Relaxed structures: Ca2In

Biaxial strain was applied to Ca2In in the (001) plane. Positive strain is tensile. The atoms and the rest of the lattice relaxed, so that the only stress is the imposed one.

Ca2In (Pnma), -2% biaxial strain in the (001) plane, relaxed in PBEsol (Quantum ESPRESSO):
{"group": "Pnma", "cell": {"a": 6.942, "b": 5.205, "c": 9.947}, "sites": [["Ca", "4c", 0.0393, 0.25, 0.2944], ["Ca", "4c", 0.1768, 0.25, 0.9336], ["In", "4c", 0.216, 0.25, 0.6112]]}

Ca2In (Pnma), -1% biaxial strain in the (001) plane, relaxed in PBEsol (Quantum ESPRESSO):
{"group": "Pnma", "cell": {"a": 7.013, "b": 5.258, "c": 9.886}, "sites": [["Ca", "4c", 0.0368, 0.25, 0.2954], ["Ca", "4c", 0.1763, 0.25, 0.9334], ["In", "4c", 0.2189, 0.25, 0.6107]]}

Ca2In (Pnma), +1% biaxial strain in the (001) plane, relaxed in PBEsol (Quantum ESPRESSO):
{"group": "Pnma", "cell": {"a": 7.155, "b": 5.364, "c": 9.769}, "sites": [["Ca", "4c", 0.0318, 0.25, 0.2969], ["Ca", "4c", 0.175, 0.25, 0.9324], ["In", "4c", 0.2243, 0.25, 0.6087]]}

Ca2In (Pnma), +2% biaxial strain in the (001) plane, relaxed in PBEsol (Quantum ESPRESSO):
{"group": "Pnma", "cell": {"a": 7.226, "b": 5.418, "c": 9.712}, "sites": [["Ca", "4c", 0.0291, 0.25, 0.2973], ["Ca", "4c", 0.1747, 0.25, 0.9315], ["In", "4c", 0.227, 0.25, 0.607]]}

Ca2In (Pnma), +2% biaxial strain in the (001) plane, other dimensions held, relaxed in PBEsol (Quantum ESPRESSO):
{"group": "Pnma", "cell": {"a": 7.226, "b": 5.418, "c": 9.827}, "sites": [["Ca", "4c", 0.0312, 0.25, 0.2982], ["Ca", "4c", 0.1738, 0.25, 0.9325], ["In", "4c", 0.2253, 0.25, 0.6091]]}
